Relaxed structures: GaNbO4

Films of GaNbO4 with (110) faces were cut to different thicknesses. Each has the bulk's composition, and bare surfaces. The in-plane lattice was held at the bulk's, and all atoms relaxed.

GaNbO4 (C2/m), relaxed in PBEsol (VASP):
{"group": "C2/m", "cell": {"a": 12.537, "b": 3.789, "c": 6.613, "beta": 107.95}, "sites": [["Ga", "4i", 0.1966, 0.5, 0.8144], ["Nb", "4i", 0.1035, 0.5, 0.2297], ["O", "4i", 0.0541, 0.5, 0.8663], ["O", "4i", 0.1374, 0.5, 0.5145], ["O", "4i", 0.1374, 0, 0.2016], ["O", "4i", 0.2416, 0, 0.8542]]}

The (110) surface of GaNbO4 (C2/m), 3.6 Å film, relaxed in PBEsol (VASP):
12
Lattice="6.613 0 0 -1.9322 6.2568 0 0 0 15.6182" pbc="T T F"
O 3.88 5.093 6.326
O -0.094 3.928 6.861
O 2.792 2.751 7.274
Ga 4.59 3.37 7.278
O 5.583 1.722 7.458
Nb 1.014 2.524 7.787
Nb 3.666 6.031 7.832
O 1.03 0.577 8.16
Ga 0.091 5.185 8.34
O 1.889 5.804 8.344
O 4.775 4.627 8.758
O 0.801 3.462 9.293

The (110) surface of GaNbO4 (C2/m), 7.2 Å film, relaxed in PBEsol (VASP):
24
Lattice="6.613 0 0 -1.9322 6.2568 0 0 0 19.229" pbc="T T F"
O 4.115 4.966 6.415
O 5.638 1.76 7.124
O 2.8 2.661 7.185
Ga 4.597 3.365 7.296
O -0.047 3.972 7.366
Nb 3.631 6.152 7.739
Nb 1.092 2.433 7.792
O 1.838 5.925 7.838
O 0.996 0.499 7.984
Ga 0.218 5.419 8.502
O 4.377 4.474 8.896
O 1.185 2.854 9.527
O 5.428 0.592 9.702
O 0.304 5.229 10.333
Ga 4.462 4.284 10.727
O 5.617 2.946 11.245
Nb 5.521 1.012 11.437
O 2.842 3.778 11.391
Nb 1.049 3.55 11.49
Ga 2.016 0.081 11.933
O 4.728 5.73 11.863
O 3.813 0.784 12.044
O 0.975 1.685 12.105
O 0.566 4.737 12.814

The (110) surface of GaNbO4 (C2/m), 10.8 Å film, relaxed in PBEsol (VASP):
36
Lattice="6.613 0 0 -1.9322 6.2568 0 0 0 22.8397" pbc="T T F"
O 3.927 5.007 6.501
O 2.778 2.612 7.029
O -0.047 3.942 7.047
Ga 4.563 3.341 7.194
O 5.542 1.7 7.287
Nb 1.053 2.405 7.595
O 1.011 0.491 7.892
Nb 3.589 6.098 7.941
O 1.817 5.789 8.258
Ga 0.045 5.255 8.478
O 4.653 4.389 8.795
O 1.089 3.019 9.29
O 5.859 0.156 9.981
O -0.02 5.172 10.452
Ga 4.612 4.537 10.708
O 5.541 2.904 11.108
O 2.886 3.899 11.113
Nb 1.135 3.499 11.246
Nb 5.478 1.093 11.594
O 3.727 0.693 11.727
O 1.072 1.688 11.732
Ga 2.001 0.055 12.132
O 4.701 5.677 12.388
O 0.754 4.436 12.859
O 5.524 1.574 13.549
O 1.959 0.203 14.045
Ga 4.636 5.594 14.361
O 2.864 5.06 14.581
O -1.011 4.102 14.948
Nb 1.091 4.751 14.898
Nb 5.56 2.187 15.245
Ga 2.05 1.251 15.646
O 1.071 2.893 15.553
O 0.047 0.65 15.793
O 3.835 1.98 15.811
O 0.754 5.842 16.339
